InAuH2O4 (Pm)

This crystal was modelled from YHO2 (Pmn21) by replacing 50% of the Y by Au in an ordered pattern, then replacing Y by In.

Method
The geometry is from PBE (VASP, 520 eV cutoff) under symmetry constraints.

Computing times, on virtual CPUs of a shared server
Method | k-points | One run
PBE (VASP) | 11×9×8 | 5.2 min on 1 CPU
r2SCAN (VASP) | 11×9×8 | 3.8 min on 4 CPUs
One run is the wall time to compute the 8-atom cell from scratch, at fixed geometry with those k-points, plus any analysis of its bands, orbitals and charges, which differs between methods.

A machine-learned potential finds that this structure, once disturbed, distorts and gains at least 59 meV per atom. The density of states is a broadened average over interpolated bands, and can be 20% or more from the value at the Fermi level itself.

Properties
Property | PBE
Formation energy (eV/atom) | −0.765
Volume per atom (Å³) | 10.49
Density of states at E_F (states/eV per atom) | 0.30

It has no band gap in PBE, and the states at the Fermi level are mainly Au d and O p. The machine-learned potential SevenNet-0 has no result, as it relaxes the crystal to another structure.

Structure
data_InAuH2O4
_symmetry_space_group_name_H-M 'Pm'
_symmetry_Int_Tables_number 6
_cell_length_a 4.559
_cell_length_b 3.539
_cell_length_c 5.206
_cell_angle_alpha 90
_cell_angle_beta 92.28
_cell_angle_gamma 90
loop_
_atom_site_label
_atom_site_fract_x
_atom_site_fract_y
_atom_site_fract_z
H1 0.1966 0.5 0.9592
H2 0.7978 0 0.4694
O1 0.0181 0.5 0.8312
O2 0.5226 0 0.6331
O3 0.9708 0 0.3448
O4 0.4892 0.5 0.1292
Au1 0.7309 0 0.9909
In1 0.2741 0.5 0.4877